Relaxed structures: SnSiO4

In SnSiO4, a fraction x of the Si atoms was replaced by Ge. Every composition used one cell of 12 atoms with 2 of these sites, and the atoms and the lattice relaxed.

Sn2SiGeO8 (Immm), relaxed in PBEsol (VASP):
{"group": "Immm", "cell": {"a": 6.019, "b": 6.367, "c": 6.492}, "sites": [["Ge", "2b", 0, 0.5, 0.5], ["O", "4g", 0, 0.2845, 0], ["O", "4h", 0, 0.2113, 0.5], ["O", "8m", 0.2369, 0, 0.1796], ["Si", "2a", 0, 0, 0], ["Sn", "4f", 0.2493, 0.5, 0]]}

Sn2SiGeO8 (Immm), relaxed in r2SCAN+rVV10 (VASP):
{"group": "Immm", "cell": {"a": 5.997, "b": 6.337, "c": 6.463}, "sites": [["Ge", "2b", 0, 0.5, 0.5], ["O", "4g", 0, 0.2838, 0], ["O", "4h", 0, 0.2117, 0.5], ["O", "8m", 0.2372, 0, 0.1802], ["Si", "2a", 0, 0, 0], ["Sn", "4f", 0.2494, 0.5, 0]]}
